Relaxed structures: BiInTe3

One point defect at a time was put into BiInTe3: Bi-on-Te antisite (next to 3 Bi); Te vacancy (next to 1 In); Bi vacancy. The perfect cell has 30 atoms. Its lattice was held, and the atoms relaxed.

BiInTe3 (P-1), relaxed in r2SCAN+D3(BJ) (our DFT code):
{"group": "P-1", "cell": {"a": 4.389, "b": 8.66, "c": 10.894, "alpha": 106.84, "beta": 90.0, "gamma": 90.0}, "sites": [["Bi", "2i", 0.2501, 0.1794, 0.6356], ["In", "2i", 0.2499, 0.4528, 0.122], ["Te", "2i", 0.25, 0.7279, 0.0146], ["Te", "2i", 0.2503, 0.5642, 0.3809], ["Te", "2i", 0.2505, 0.0831, 0.3607]]}

BiInTe3 (P-1), relaxed in rVV10 (our DFT code):
{"group": "P-1", "cell": {"a": 4.464, "b": 8.591, "c": 10.968, "alpha": 107.09, "beta": 90.0, "gamma": 90.0}, "sites": [["Bi", "2i", 0.2499, 0.1854, 0.6363], ["In", "2i", 0.2498, 0.4407, 0.1189], ["Te", "2i", 0.25, 0.7394, 0.0252], ["Te", "2i", 0.2509, 0.5521, 0.3822], ["Te", "2i", 0.2512, 0.0807, 0.3561]]}

BiInTe3 (P-1), relaxed in LDA (CP2K):
{"group": "P-1", "cell": {"a": 4.339, "b": 8.477, "c": 10.93, "alpha": 109.98, "beta": 90.0, "gamma": 90.0}, "sites": [["Bi", "2i", 0.2499, 0.1925, 0.639], ["In", "2i", 0.2499, 0.4441, 0.117], ["Te", "2i", 0.2499, 0.7355, 0.034], ["Te", "2i", 0.2511, 0.5467, 0.3798], ["Te", "2i", 0.2511, 0.0731, 0.3605]]}

A neutral Bi-on-Te antisite (next to 3 Bi) in BiInTe3 (P-1), 30-atom cell, relaxed in r2SCAN+D3(BJ) (our DFT code):
30
Lattice="8.5461 -4.389 1.3979 1.4317 4.389 10.7997 -8.5461 -8.7779 -1.3979" pbc="T T T"
Te -6.256 -7.678 -0.829
Te 2.373 -7.692 0.53
Te 2.314 -3.392 0.607
In -3.733 -7.714 0.674
In 4.88 -7.69 2.058
In 4.867 -3.334 2.073
Te -4.293 -7.754 3.323
Te -0.138 -7.691 3.738
Te -0.243 -3.307 3.719
Bi 2.02 -1.099 4.147
Bi 2.132 -9.829 4.15
Bi 2.065 -5.446 4.156
Te 4.304 -7.629 4.702
Te 4.29 -3.28 4.712
Te 8.406 -3.245 5.29
Bi -6.686 -5.263 5.756
Te -3.254 -5.679 6.11
Bi -0.73 -3.217 6.538
Bi -0.596 -7.59 6.566
Bi -0.381 1.233 6.754
Te 1.61 -5.42 6.985
Te 1.591 -1.224 7.002
Te 5.706 -5.445 7.473
Te 5.815 -1.135 7.481
In -3.426 -1.122 8.707
In -3.541 -5.531 8.794
In 5.152 -1.115 10.095
Te -0.98 -5.514 10.181
Te -0.923 -1.15 10.267
Te 7.676 -1.107 11.635

A neutral Bi-on-Te antisite (next to 3 Bi) in BiInTe3 (P-1), 30-atom cell, relaxed in rVV10 (our DFT code):
30
Lattice="8.4718 -4.4643 1.4244 1.4407 4.4643 10.8734 -8.4718 -8.9287 -1.4244" pbc="T T T"
Te -6.273 -7.806 -0.754
Te 2.281 -7.814 0.646
In -3.586 -7.837 0.655
Te 2.227 -3.44 0.709
In 4.954 -7.813 2.074
In 4.941 -3.387 2.08
Te -4.15 -7.882 3.363
Te -4.108 -3.31 3.355
Te -0.12 -7.813 3.714
Te -0.214 -3.374 3.699
Bi 2.151 -10.005 4.176
Bi 2.107 -5.55 4.184
Bi 2.063 -1.128 4.167
Te 4.364 -3.33 4.782
Te 8.343 -3.309 5.263
Bi -6.657 -5.364 5.831
Te -3.31 -5.77 6.13
Bi -0.636 -7.73 6.609
Bi -0.761 -3.292 6.582
Bi -0.457 1.212 6.761
Te 1.582 -5.508 7.08
Te 1.566 -1.247 7.086
Te 5.56 -5.52 7.512
Te 5.653 -1.148 7.509
In -3.466 -1.132 8.792
In -3.561 -5.619 8.88
Te -0.856 -5.603 10.154
Te -0.796 -1.16 10.236
In 5.038 -1.132 10.196
Te 7.731 -1.12 11.628

A neutral Bi-on-Te antisite (next to 3 Bi) in BiInTe3 (P-1), 30-atom cell, relaxed in LDA (CP2K):
30
Lattice="8.3188 -4.3393 1.6314 1.6889 4.3393 10.7986 -8.3188 -8.6786 -1.6314" pbc="T T T"
Te -6.112 -7.576 -0.826
In -3.543 -7.614 0.522
Te 2.283 -7.587 0.8
Te 2.227 -3.319 0.834
In 4.823 -3.27 2.148
In 4.847 -7.587 2.166
Bi -6.036 -5.405 2.577
Te -3.916 -7.677 3.204
Te -3.883 -3.205 3.211
Te 0.063 -7.615 3.743
Te -0.045 -3.278 3.717
Bi 2.221 -5.404 4.184
Bi 2.179 -1.105 4.184
Te 4.434 -3.242 4.822
Bi -6.425 -5.245 5.539
Te 8.363 -3.215 5.506
Te -3.074 -5.594 5.972
Bi -0.623 -3.218 6.516
Bi -0.482 -7.54 6.553
Bi -0.307 1.172 6.716
Te 1.673 -5.361 6.992
Te 1.659 -1.213 7.015
Te 5.599 -5.376 7.585
Te 5.693 -1.122 7.592
In -3.133 -1.082 8.622
In -3.245 -5.444 8.669
Te -0.642 -5.434 9.914
Te -0.577 -1.115 10.015
In 5.209 -1.092 10.244
Te 7.785 -1.077 11.613

A neutral Te vacancy (next to 1 In) in BiInTe3 (P-1), 30-atom cell, relaxed in r2SCAN+D3(BJ) (our DFT code):
29
Lattice="8.5461 -4.389 1.3979 1.4317 4.389 10.7997 -8.5461 -8.7779 -1.3979" pbc="T T T"
Te -6.054 -7.838 -0.956
Te -2.045 -9.844 -0.321
Te 2.501 -3.113 0.41
Te 2.345 -7.677 0.637
In -3.681 -7.79 0.667
In 4.89 -3.165 2.012
In 4.869 -7.674 2.166
Te -4.413 -7.667 3.329
Te -4.355 -3.355 3.397
Te -0.273 -3.342 3.825
Te -0.307 -7.641 3.865
Bi 1.971 -9.883 4.088
Bi 1.988 -1.117 4.1
Bi 2.018 -5.496 4.201
Te 4.205 -3.27 4.661
Te 8.269 -3.293 5.126
Te -6.953 -5.489 5.57
Bi -0.542 -7.775 6.708
Bi -0.578 -3.207 6.67
Te 1.561 -1.125 6.97
Te 1.591 -5.477 7.05
Te 5.643 -5.485 7.556
Te 5.649 -1.084 7.558
Bi 7.764 -3.298 7.947
In -2.933 -5.468 8.155
In -3.434 -1.115 8.842
In 5.118 -1.072 10.238
Te -0.919 -1.1 10.352
Te 7.641 -1.1 11.734

A neutral Te vacancy (next to 1 In) in BiInTe3 (P-1), 30-atom cell, relaxed in rVV10 (our DFT code):
29
Lattice="8.4718 -4.4643 1.4244 1.4407 4.4643 10.8734 -8.4718 -8.9287 -1.4244" pbc="T T T"
Te -6.093 -7.978 -0.881
Te 2.382 -3.151 0.524
In -3.563 -7.933 0.638
Te 2.243 -7.812 0.774
In 4.935 -3.204 2.012
In 4.934 -7.809 2.201
Te -4.253 -7.811 3.374
Te -4.21 -3.418 3.468
Te -0.242 -3.401 3.774
Te -0.284 -7.787 3.88
Bi 2.029 -10.058 4.116
Bi 2.023 -1.136 4.09
Bi 2.06 -5.596 4.237
Te 4.274 -3.322 4.724
Te 8.223 -3.339 5.12
Te -6.847 -5.608 5.64
Bi -0.637 -3.253 6.679
Bi -0.55 -7.927 6.784
Te 1.54 -1.151 7.027
Te 1.563 -5.557 7.147
Te 5.488 -5.559 7.594
Te 5.498 -1.087 7.617
Bi 7.675 -3.354 8.004
In -3.064 -5.566 8.128
In -3.488 -1.128 8.919
Te -0.822 -1.12 10.32
Te -0.478 -5.545 10.439
In 4.988 -1.089 10.359
Te 7.666 -1.116 11.744

A neutral Te vacancy (next to 1 In) in BiInTe3 (P-1), 30-atom cell, relaxed in LDA (CP2K):
29
Lattice="8.3188 -4.3393 1.6314 1.6889 4.3393 10.7986 -8.3188 -8.6786 -1.6314" pbc="T T T"
Te -5.909 -7.791 -0.95
In -3.473 -7.687 0.532
Te 2.433 -3.038 0.693
Te 2.234 -7.595 0.886
In 4.892 -3.151 2.141
In 4.821 -7.594 2.228
Te -4.089 -7.591 3.207
Te -4.019 -3.308 3.253
Te -0.108 -3.307 3.82
Te -0.138 -7.548 3.859
Bi 2.097 -9.761 4.091
Bi 2.108 -1.112 4.085
Bi 2.151 -5.426 4.227
Te 4.314 -3.227 4.805
Te -6.673 -5.463 5.316
Te 8.223 -3.254 5.308
Bi -0.467 -7.675 6.691
Bi -0.488 -3.166 6.654
Te 1.635 -1.066 6.939
Te 1.658 -5.42 7.062
Te 5.522 -5.451 7.674
Te 5.518 -1.05 7.695
Bi 7.655 -3.262 8.119
In -2.552 -5.415 8.164
In -3.164 -1.107 8.745
Te -0.577 -1.09 10.067
Te -0.198 -5.395 10.271
In 5.17 -1.051 10.397
Te 7.766 -1.093 11.699

A neutral Bi vacancy in BiInTe3 (P-1), 30-atom cell, relaxed in r2SCAN+D3(BJ) (our DFT code):
29
Lattice="8.5461 -4.389 1.3979 1.4317 4.389 10.7997 -8.5461 -8.7779 -1.3979" pbc="T T T"
Te -6.226 -7.72 -0.843
Te -2.307 -9.825 -0.367
Te 2.304 -7.621 0.655
Te 2.37 -3.305 0.679
In -3.769 -7.652 0.76
In 4.79 -7.698 2.209
In 4.92 -3.305 2.154
Te -4.416 -7.606 3.412
Te -4.408 -3.374 3.468
Te -0.14 -7.765 3.792
Te -0.207 -3.301 3.872
Bi 2.063 -5.484 4.242
Bi 2.053 -1.111 4.211
Te 1.963 -9.882 4.36
Te 4.242 -3.288 4.795
Te 8.412 -3.198 5.173
Te -2.802 -5.58 6.225
Bi -0.744 -7.644 6.588
Bi -0.745 1.047 6.582
Bi -0.504 -3.277 6.743
Te 1.599 -5.502 7.105
Te 1.595 -1.077 7.077
Te 5.745 -5.397 7.611
Te 5.63 -1.089 7.582
In -3.358 -5.517 8.92
In -3.451 -1.055 8.909
In 5.154 -1.103 10.276
Te -0.935 -1.086 10.405
Te 7.65 -1.157 11.801

A neutral Bi vacancy in BiInTe3 (P-1), 30-atom cell, relaxed in rVV10 (our DFT code):
29
Lattice="8.4718 -4.4643 1.4244 1.4407 4.4643 10.8734 -8.4718 -8.9287 -1.4244" pbc="T T T"
Te -6.248 -7.843 -0.746
In -3.643 -7.79 0.787
Te 2.228 -7.763 0.758
Te 2.277 -3.36 0.762
In 4.973 -3.361 2.149
In 4.875 -7.816 2.246
Te -4.289 -7.734 3.493
Te -4.274 -3.432 3.549
Te -0.134 -7.887 3.77
Te -0.199 -3.361 3.855
Bi 2.068 -1.132 4.247
Bi 2.083 -5.583 4.276
Te 2.004 -10.036 4.431
Te 4.313 -3.353 4.848
Te 8.352 -3.262 5.179
Te -2.872 -5.666 6.217
Bi -0.763 -7.795 6.628
Bi -0.567 -3.334 6.789
Te 1.578 -5.61 7.199
Te 1.578 -1.099 7.173
Te 5.612 -5.497 7.634
Te 5.496 -1.114 7.589
Bi 7.718 -3.379 8.043
In -3.4 -5.596 8.967
In -3.461 -1.082 8.973
In 5.037 -1.127 10.341
Te -0.767 -5.52 10.403
Te -0.811 -1.128 10.406
Te 7.689 -1.155 11.754

A neutral Bi vacancy in BiInTe3 (P-1), 30-atom cell, relaxed in LDA (CP2K):
29
Lattice="8.3188 -4.3393 1.6314 1.6889 4.3393 10.7986 -8.3188 -8.6786 -1.6314" pbc="T T T"
Te -6.097 -7.615 -0.782
In -3.564 -7.575 0.661
Te 2.231 -7.554 0.902
Te 2.266 -3.26 0.908
In 4.87 -3.28 2.224
In 4.788 -7.594 2.291
Te -4.031 -7.524 3.343
Te -4.02 -3.314 3.354
Te 0.069 -7.668 3.794
Te -0.005 -3.254 3.861
Bi 2.204 -5.42 4.277
Bi 2.201 -1.101 4.269
Te 2.149 -9.755 4.474
Te 4.398 -3.262 4.902
Te 8.398 -3.17 5.418
Te -2.681 -5.511 6.091
Bi -0.633 -7.564 6.574
Bi -0.444 -3.238 6.719
Te 1.64 -5.454 7.115
Te 1.643 -1.066 7.106
Te 5.623 -5.349 7.713
Te 5.51 -1.087 7.655
Bi 7.673 -3.298 8.196
In -3.082 -5.431 8.799
In -3.132 -1.06 8.802
Te -0.535 -5.382 10.147
Te -0.571 -1.092 10.143
In 5.189 -1.089 10.362
Te 7.751 -1.126 11.684
